Relaxed structures: W3Mo2Si10

The amount of As in W3Mo2Si10 was varied, by putting it in place of one Si atom (site 3 of 5) in cells of 30 and 15 atoms. In each cell the atoms and the lattice relaxed.

W3Mo2Si10 (I4/mmm), relaxed in PBEsol:
{"group": "I4/mmm", "cell": {"a": 3.198, "c": 39.083}, "sites": [["Mo", "4e", 0, 0, 0.4], ["Si", "4e", 0, 0, 0.0671], ["Si", "4e", 0, 0, 0.1328], ["Si", "4e", 0, 0, 0.2669], ["Si", "4e", 0, 0, 0.3333], ["Si", "4e", 0, 0, 0.4668], ["W", "2a", 0, 0, 0], ["W", "4e", 0, 0, 0.2]]}

W3Mo2Si10 (I4/mmm), relaxed in r2SCAN+SOC:
{"group": "I4/mmm", "cell": {"a": 3.208, "c": 39.033}, "sites": [["Mo", "4e", 0, 0, 0.4], ["Si", "4e", 0, 0, 0.0671], ["Si", "4e", 0, 0, 0.1329], ["Si", "4e", 0, 0, 0.267], ["Si", "4e", 0, 0, 0.3331], ["Si", "4e", 0, 0, 0.4669], ["W", "2a", 0, 0, 0], ["W", "4e", 0, 0, 0.2]]}

W3Mo2Si10 (I4/mmm), relaxed in HSE06:
{"group": "I4/mmm", "cell": {"a": 3.2, "c": 38.989}, "sites": [["Mo", "4e", 0, 0, 0.4], ["Si", "4e", 0, 0, 0.0672], ["Si", "4e", 0, 0, 0.1327], ["Si", "4e", 0, 0, 0.2671], ["Si", "4e", 0, 0, 0.3331], ["Si", "4e", 0, 0, 0.467], ["W", "2a", 0, 0, 0], ["W", "4e", 0, 0, 0.2]]}

As substituting for Si (site 3 of 5) in W3Mo2Si10 (I4/mmm), 5% As, relaxed in r2SCAN:
30
Lattice="-3.2172 3.2172 0 -3.2172 -3.2172 0 1.6086 1.6086 19.5663" pbc="T T T"
W -3.217 0 0.017
W 0 0 0.005
Si -1.609 -1.609 1.311
Si -1.609 1.609 1.311
Si -3.217 0 2.638
Si 0 0 2.634
Mo -1.609 -1.609 3.917
Mo -1.609 1.609 3.917
Si -3.217 0 5.199
Si 0 0 5.199
Si -1.609 -1.609 6.522
Si -1.609 1.609 6.522
W -3.217 0 7.824
W 0 0 7.824
Si -1.609 -1.609 9.096
Si -1.609 1.609 9.097
Si -3.217 0 10.414
Si 0 0 10.414
W -1.609 -1.609 11.741
W -1.609 1.609 11.713
Si -3.217 0 12.976
Si 0 0 12.976
Si -1.609 -1.609 14.373
As -1.609 1.609 14.382
Mo -3.217 0 15.659
Mo 0 0 15.659
Si -1.609 -1.609 16.963
Si -1.609 1.609 17.028
Si -3.217 0 18.299
Si 0 0 18.299

As substituting for Si (site 3 of 5) in W3Mo2Si10 (I4/mmm), 5% As, relaxed in PBEsol:
30
Lattice="-3.2062 3.2062 0 -3.2061 -3.2061 0 1.603 1.603 19.5903" pbc="T T T"
W -3.206 0 0.016
W 0 0 0.006
Si -1.603 -1.603 1.315
Si -1.603 1.603 1.316
Si -3.206 0 2.64
Si 0 0 2.637
Mo -1.603 -1.603 3.922
Mo -1.603 1.603 3.921
Si -3.206 0 5.205
Si 0 0 5.205
Si -1.603 -1.603 6.526
Si -1.603 1.603 6.526
W -3.206 0 7.832
W 0 0 7.832
Si -1.603 -1.603 9.109
Si -1.603 1.603 9.11
Si -3.206 0 10.426
Si 0 0 10.426
W -1.603 1.603 11.73
W -1.603 -1.603 11.755
Si -3.206 0 12.998
Si 0 0 12.998
Si -1.603 -1.603 14.386
As -1.603 1.603 14.396
Mo -3.206 0 15.678
Mo 0 0 15.678
Si -1.603 -1.603 16.987
Si -1.603 1.603 17.045
Si -3.206 0 18.319
Si 0 0 18.319

As substituting for Si (site 3 of 5) in W3Mo2Si10 (I4/mmm), 5% As, relaxed in r2SCAN+SOC:
30
Lattice="-3.2169 3.2169 0 -3.2169 -3.2169 0 1.6085 1.6085 19.5635" pbc="T T T"
W -3.217 0 0.017
W 0 0 0.005
Si -1.608 -1.608 1.311
Si -1.608 1.608 1.311
Si -3.217 0 2.637
Si 0 0 2.633
Mo -1.608 -1.608 3.917
Mo -1.608 1.608 3.917
Si -3.217 0 5.199
Si 0 0 5.199
Si -1.608 -1.608 6.521
Si -1.608 1.608 6.521
W -3.217 0 7.823
W 0 0 7.823
Si -1.608 -1.608 9.095
Si -1.608 1.608 9.096
Si -3.217 0 10.412
Si 0 0 10.412
W -1.608 -1.608 11.738
W -1.608 1.608 11.711
Si -3.217 0 12.974
Si 0 0 12.974
Si -1.608 -1.608 14.37
As -1.608 1.608 14.379
Mo -3.217 0 15.657
Mo 0 0 15.657
Si -1.608 -1.608 16.962
Si -1.608 1.608 17.026
Si -3.217 0 18.297
Si 0 0 18.297

As substituting for Si (site 3 of 5) in W3Mo2Si10 (I4/mmm), 5% As, relaxed in HSE06:
30
Lattice="-3.2086 3.2086 0 -3.2088 -3.2088 0 1.6044 1.6044 19.5289" pbc="T T T"
W -3.209 0 0.015
W 0 0 0.002
Si -1.604 -1.604 1.308
Si -1.604 1.604 1.308
Si -3.209 0 2.639
Si 0 0 2.634
Mo -1.604 -1.604 3.908
Mo -1.604 1.604 3.908
Si -3.209 0 5.181
Si 0 0 5.181
Si -1.604 -1.604 6.508
Si -1.604 1.604 6.508
W -3.209 0 7.808
W 0 0 7.808
Si -1.604 -1.604 9.077
Si -1.604 1.604 9.078
Si -3.209 0 10.398
Si 0 0 10.398
W -1.604 -1.604 11.724
W -1.604 1.604 11.697
Si -3.209 0 12.957
Si 0 0 12.957
Si -1.604 -1.604 14.351
As -1.604 1.604 14.359
Mo -3.209 0 15.625
Mo 0 0 15.625
Si -1.604 -1.604 16.924
Si -1.604 1.604 16.989
Si -3.209 0 18.264
Si 0 0 18.264

As substituting for Si (site 3 of 5) in W3Mo2Si10 (I4/mmm), 10% As, relaxed in r2SCAN:
15
Lattice="0 -3.22 0 -3.22 0 0 1.61 -1.61 -19.7158" pbc="T T T"
W -1.61 -1.61 -19.668
Si 0 -3.22 -18.371
Si -1.61 -1.61 -17.045
Mo 0 -3.22 -15.759
Si -1.61 -1.61 -14.482
Si 0 -3.22 -13.157
W -1.61 -1.61 -11.851
Si 0 -3.22 -10.58
Si -1.61 -1.61 -9.272
W 0 -3.22 -7.942
Si -1.61 -1.61 -6.717
As 0 -3.22 -5.237
Mo -1.61 -1.61 -3.887
Si 0 -3.22 -2.52
Si -1.61 -1.61 -1.238

As substituting for Si (site 3 of 5) in W3Mo2Si10 (I4/mmm), 10% As, relaxed in PBEsol:
15
Lattice="0 -3.2089 0 -3.2089 0 0 1.6045 -1.6045 -19.7232" pbc="T T T"
W -1.604 -1.604 -19.679
Si 0 -3.209 -18.377
Si -1.604 -1.604 -17.054
Mo 0 -3.209 -15.766
Si -1.604 -1.604 -14.487
Si 0 -3.209 -13.165
W -1.604 -1.604 -11.855
Si 0 -3.209 -10.58
Si -1.604 -1.604 -9.271
W 0 -3.209 -7.939
Si -1.604 -1.604 -6.706
As 0 -3.209 -5.239
Mo -1.604 -1.604 -3.895
Si 0 -3.209 -2.528
Si -1.604 -1.604 -1.244

As substituting for Si (site 3 of 5) in W3Mo2Si10 (I4/mmm), 10% As, relaxed in r2SCAN+SOC:
15
Lattice="0 -3.2198 0 -3.2198 0 0 1.6099 -1.6099 -19.7116" pbc="T T T"
W -1.61 -1.61 -19.663
Si 0 -3.22 -18.367
Si -1.61 -1.61 -17.042
Mo 0 -3.22 -15.755
Si -1.61 -1.61 -14.478
Si 0 -3.22 -13.155
W -1.61 -1.61 -11.849
Si 0 -3.22 -10.578
Si -1.61 -1.61 -9.27
W 0 -3.22 -7.941
Si -1.61 -1.61 -6.715
As 0 -3.22 -5.237
Mo -1.61 -1.61 -3.885
Si 0 -3.22 -2.519
Si -1.61 -1.61 -1.238

As substituting for Si (site 3 of 5) in W3Mo2Si10 (I4/mmm), 10% As, relaxed in HSE06:
15
Lattice="0 -3.2105 0 -3.2105 0 0 1.6052 -1.6052 -19.6747" pbc="T T T"
W -1.605 -1.605 -19.631
Si 0 -3.21 -18.335
Si -1.605 -1.605 -17.005
Mo 0 -3.21 -15.727
Si -1.605 -1.605 -14.458
Si 0 -3.21 -13.13
W -1.605 -1.605 -11.826
Si 0 -3.21 -10.558
Si -1.605 -1.605 -9.245
W 0 -3.21 -7.916
Si -1.605 -1.605 -6.691
As 0 -3.21 -5.226
Mo -1.605 -1.605 -3.888
Si 0 -3.21 -2.525
Si -1.605 -1.605 -1.238
